Relaxed structures: TaMo2

One point defect at a time was put into TaMo2: Mo vacancy (next to 8 Mo); Ta vacancy; B interstitial. The perfect cell has 36 atoms. Its lattice was held, and the atoms relaxed.

TaMo2 (P-3m1), relaxed in r2SCAN:
{"group": "P-3m1", "cell": {"a": 4.518, "c": 5.532}, "sites": [["Mo", "1a", 0, 0, 0], ["Mo", "1b", 0, 0, 0.5], ["Mo", "2d", "1/3", "2/3", 0.3367], ["Ta", "2d", "1/3", "2/3", 0.8352]]}

TaMo2 (P-3m1), relaxed in PBEsol:
{"group": "P-3m1", "cell": {"a": 4.486, "c": 5.501}, "sites": [["Mo", "1a", 0, 0, 0], ["Mo", "1b", 0, 0, 0.5], ["Mo", "2d", "1/3", "2/3", 0.6636], ["Ta", "2d", "1/3", "2/3", 0.1655]]}

A neutral Mo vacancy (next to 8 Mo) in TaMo2 (P-3m1), 36-atom cell, relaxed in r2SCAN:
{"group": "P-31m", "cell": {"a": 7.825, "c": 11.064}, "sites": [["Mo", "1a", 0, 0, 0], ["Mo", "2c", "1/3", "2/3", 0], ["Mo", "2d", "1/3", "2/3", 0.5], ["Mo", "2e", 0, 0, 0.2529], ["Mo", "4h", "1/3", "2/3", 0.2512], ["Mo", "6k", 0, 0.3323, 0.58], ["Mo", "6k", 0, 0.3329, 0.0817], ["Ta", "6k", 0, 0.3327, 0.3331], ["Ta", "6k", 0, 0.3329, 0.8308]]}

A neutral Mo vacancy (next to 8 Mo) in TaMo2 (P-3m1), 36-atom cell, relaxed in PBEsol:
{"group": "P-31m", "cell": {"a": 7.771, "c": 11.002}, "sites": [["Mo", "1a", 0, 0, 0], ["Mo", "2c", "1/3", "2/3", 0], ["Mo", "2d", "1/3", "2/3", 0.5], ["Mo", "2e", 0, 0, 0.2522], ["Mo", "4h", "1/3", "2/3", 0.2511], ["Mo", "6k", 0, 0.3322, 0.5804], ["Mo", "6k", 0, 0.3332, 0.0818], ["Ta", "6k", 0, 0.3328, 0.3335], ["Ta", "6k", 0, 0.3329, 0.8314]]}

A neutral Ta vacancy in TaMo2 (P-3m1), 36-atom cell, relaxed in r2SCAN:
{"group": "P31m", "cell": {"a": 7.825, "c": 11.064}, "sites": [["Mo", "1a", 0, 0, 0.1641], ["Mo", "1a", 0, 0, 0.674], ["Mo", "2b", "1/3", "2/3", 0.1667], ["Mo", "2b", "1/3", "2/3", 0.6701], ["Mo", "3c", 0, 0.3307, 0.9974], ["Mo", "3c", 0, 0.3328, 0.5011], ["Mo", "3c", 0, 0.3329, 0.7513], ["Mo", "3c", 0, 0.3331, 0.2478], ["Mo", "3c", 0, 0.6675, 0.3308], ["Mo", "3c", 0, 0.6742, 0.8336], ["Ta", "1a", 0, 0, 0.4176], ["Ta", "2b", "1/3", "2/3", 0.4177], ["Ta", "2b", "1/3", "2/3", 0.9172], ["Ta", "3c", 0, 0.6672, 0.5847], ["Ta", "3c", 0, 0.6682, 0.0812]]}

A neutral Ta vacancy in TaMo2 (P-3m1), 36-atom cell, relaxed in PBEsol:
{"group": "P31m", "cell": {"a": 7.771, "c": 11.002}, "sites": [["Mo", "1a", 0, 0, 0.165], ["Mo", "1a", 0, 0, 0.6735], ["Mo", "2b", "1/3", "2/3", 0.1667], ["Mo", "2b", "1/3", "2/3", 0.6698], ["Mo", "3c", 0, 0.3305, 0.9974], ["Mo", "3c", 0, 0.3329, 0.501], ["Mo", "3c", 0, 0.333, 0.2479], ["Mo", "3c", 0, 0.3332, 0.7513], ["Mo", "3c", 0, 0.6674, 0.331], ["Mo", "3c", 0, 0.6742, 0.8338], ["Ta", "1a", 0, 0, 0.4172], ["Ta", "2b", "1/3", "2/3", 0.4173], ["Ta", "2b", "1/3", "2/3", 0.9168], ["Ta", "3c", 0, 0.6674, 0.5848], ["Ta", "3c", 0, 0.6682, 0.0815]]}

A neutral B interstitial in TaMo2 (P-3m1), 36-atom cell, relaxed in r2SCAN:
37
Lattice="6.7764 3.9123 0 0 -7.8247 0 0 0 -11.0642" pbc="T T T"
Ta 6.491 -1.469 -10.399
Ta 4.46 -5.239 -10.178
Ta 2.21 -1.343 -10.178
Mo 2.19 -6.509 -9.237
B 1.159 -4.547 -9.202
Mo 4.494 -2.622 -9.225
Mo 6.751 1.239 -9.237
Mo 6.754 -3.921 -8.325
Mo 4.499 -0.014 -8.325
Mo 2.55 -3.744 -8.064
Mo 6.773 -1.306 -7.457
Mo 2.254 -1.24 -7.393
Mo 4.571 2.572 -7.393
Ta 2.255 -6.503 -6.463
Ta 0.014 -2.62 -6.463
Ta 4.548 -2.591 -6.404
Mo 6.771 -3.914 -5.554
Mo 4.513 -0.004 -5.554
Mo 2.254 -3.915 -5.482
Ta 2.235 -1.297 -4.636
Ta 6.757 -1.315 -4.64
Ta 4.512 2.584 -4.636
Mo 4.484 -2.627 -3.694
Mo 2.229 1.282 -3.694
Mo 6.742 1.29 -3.694
Mo 2.211 -3.94 -2.8
Mo 4.46 -0.013 -2.804
Mo 6.736 3.869 -2.804
Mo 6.714 -1.34 -1.958
Mo 4.456 -5.248 -1.893
Mo 2.2 -1.342 -1.893
Ta 4.424 -2.663 -0.996
Ta 2.184 -6.556 -0.947
Ta 6.708 1.257 -0.947
Mo 4.402 -0.006 -0.062
Mo 6.714 3.815 -0.062
Mo 2.176 -3.96 -0.013

A neutral B interstitial in TaMo2 (P-3m1), 36-atom cell, relaxed in PBEsol:
37
Lattice="6.7297 3.8854 0 0 -7.7708 0 0 0 -11.0017" pbc="T T T"
Ta 6.442 -1.461 -10.341
Ta 4.429 -5.204 -10.116
Ta 2.195 -1.333 -10.116
Mo 2.176 -6.466 -9.185
B 1.15 -4.517 -9.152
Mo 4.462 -2.604 -9.175
Mo 6.705 1.232 -9.185
Mo 6.708 -3.894 -8.278
Mo 4.468 -0.014 -8.278
Mo 2.533 -3.718 -8.016
Mo 6.728 -1.296 -7.413
Mo 2.238 -1.229 -7.349
Mo 4.541 2.553 -7.349
Ta 2.241 -6.457 -6.43
Ta 0.015 -2.602 -6.43
Ta 4.517 -2.572 -6.373
Mo 6.725 -3.887 -5.524
Mo 4.483 -0.003 -5.524
Mo 2.239 -3.888 -5.449
Ta 2.221 -1.288 -4.606
Ta 6.711 -1.306 -4.612
Ta 4.482 2.567 -4.606
Mo 4.454 -2.609 -3.675
Mo 2.214 1.274 -3.675
Mo 6.696 1.28 -3.675
Mo 2.196 -3.912 -2.784
Mo 4.429 -0.013 -2.788
Mo 6.69 3.842 -2.788
Mo 4.425 -5.213 -1.88
Mo 2.185 -1.332 -1.88
Mo 6.668 -1.331 -1.947
Ta 4.392 -2.645 -0.993
Ta 2.168 -6.51 -0.946
Ta 6.662 1.247 -0.946
Mo 4.37 -0.004 -0.062
Mo 6.668 3.787 -0.062
Mo 2.162 -3.932 -0.013
